Relaxed structures: SrCaSTe

A uniaxial stress strained SrCaSTe along [0001]. Positive strain is tensile. The atoms and the rest of the lattice relaxed, so that the only stress is the imposed one.

SrCaSTe (R3m), -2% uniaxial strain along [0001], relaxed in PBE (GPAW):
{"group": "R3m", "cell": {"a": 4.41, "c": 21.282}, "sites": [["Ca", "3a", 0, 0, 0.0077], ["S", "3a", 0, 0, 0.7463], ["Sr", "3a", 0, 0, 0.4914], ["Te", "3a", 0, 0, 0.2547]]}

SrCaSTe (R3m), -1% uniaxial strain along [0001], relaxed in PBE (GPAW):
{"group": "R3m", "cell": {"a": 4.397, "c": 21.499}, "sites": [["Ca", "3a", 0, 0, 0.0077], ["S", "3a", 0, 0, 0.7463], ["Sr", "3a", 0, 0, 0.4915], ["Te", "3a", 0, 0, 0.2546]]}

SrCaSTe (R3m), +1% uniaxial strain along [0001], relaxed in PBE (GPAW):
{"group": "R3m", "cell": {"a": 4.372, "c": 21.934}, "sites": [["Ca", "3a", 0, 0, 0.0076], ["S", "3a", 0, 0, 0.7463], ["Sr", "3a", 0, 0, 0.4916], ["Te", "3a", 0, 0, 0.2545]]}

SrCaSTe (R3m), +2% uniaxial strain along [0001], relaxed in PBE (GPAW):
{"group": "R3m", "cell": {"a": 4.36, "c": 22.151}, "sites": [["Ca", "3a", 0, 0, 0.0076], ["S", "3a", 0, 0, 0.7463], ["Sr", "3a", 0, 0, 0.4916], ["Te", "3a", 0, 0, 0.2545]]}

SrCaSTe (R3m), +2% uniaxial strain along [0001], other dimensions held, relaxed in PBE (GPAW):
{"group": "R3m", "cell": {"a": 4.384, "c": 22.151}, "sites": [["Ca", "3a", 0, 0, 0.9925], ["S", "3a", 0, 0, 0.2536], ["Sr", "3a", 0, 0, 0.5084], ["Te", "3a", 0, 0, 0.7455]]}
